Relaxed structures: Al2O3

One point defect at a time was put into Al2O3: O vacancy (site 2 of 3); Al vacancy (6-fold site). The perfect cell has 30 atoms. Its lattice was held, and the atoms relaxed.

A neutral Al vacancy (6-fold site) in Al2O3 (C2/m), 30-atom cell, spin-polarized, relaxed in PBE (VASP):
29
Lattice="1.3776 2.9412 -5.5009 4.5864 1.4706 5.5036 5.964 -4.4118 0.0027" pbc="T T T"
O 6.852 -0.014 -4.138
Al 2.806 1.484 -3.723
O 4.684 1.44 -3.103
O 2.644 0.008 -2.393
O 2.683 2.73 -2.326
Al 4.506 0.016 -1.777
Al 4.463 2.951 -1.802
O 6.399 0.004 -1.541
O 6.337 -2.94 -1.261
Al 7.344 -1.464 -1.171
Al 1.34 -0.021 -1.155
Al 7.308 1.491 -1.114
O 4.236 -1.44 -0.6
O 10.076 -0.018 -0.588
O 4.253 1.454 -0.595
O 7.909 -1.207 0.489
O 1.989 -0.262 0.476
O 7.685 1.464 0.617
Al 4.575 -1.459 1.139
Al 10.508 -0.02 1.132
Al 4.577 1.471 1.144
O 5.544 -0.008 1.408
O 5.531 2.957 1.429
Al 7.384 -0.016 1.809
O 9.267 0.014 2.423
O 3.437 1.488 2.512
O 7.249 -1.259 3.227
Al 9.026 -1.494 3.713
O 4.936 0.001 4.098
